Relaxed structures: LaCuO2

In LaCuO2, every Cu atom was replaced by Li, Ag or Au. Each began in the structure of LaCuO2, and the atoms and the lattice relaxed within its symmetry.

LaLiO2 (P3m1), unstable to distortion according to a learned potential, relaxed in PBE (VASP):
{"group": "P3m1", "cell": {"a": 4.094, "c": 4.657}, "sites": [["La", "1b", "1/3", "2/3", 0.4417], ["Li", "1a", 0, 0, 0.966], ["O", "1a", 0, 0, 0.4143], ["O", "1b", "1/3", "2/3", 0.9386]]}

LaAgO2 (P-6m2), relaxed in PBE (VASP):
{"group": "P-6m2", "cell": {"a": 4.203, "c": 4.813}, "sites": [["Ag", "1f", "2/3", "1/3", 0.5], ["La", "1a", 0, 0, 0], ["O", "1b", 0, 0, 0.5], ["O", "1e", "2/3", "1/3", 0]]}
